Relaxed structures: InP

In InP, a fraction x of the P atoms was replaced by Sb. Every composition used one cell of 8 atoms with 4 of these sites, and the atoms and the lattice relaxed.

In2SbP (P-4m2), relaxed in LDA (VASP):
{"group": "P-4m2", "cell": {"a": 4.338, "c": 6.17}, "sites": [["In", "2g", 0, 0.5, 0.275], ["P", "1c", 0.5, 0.5, 0.5], ["Sb", "1a", 0, 0, 0]]}
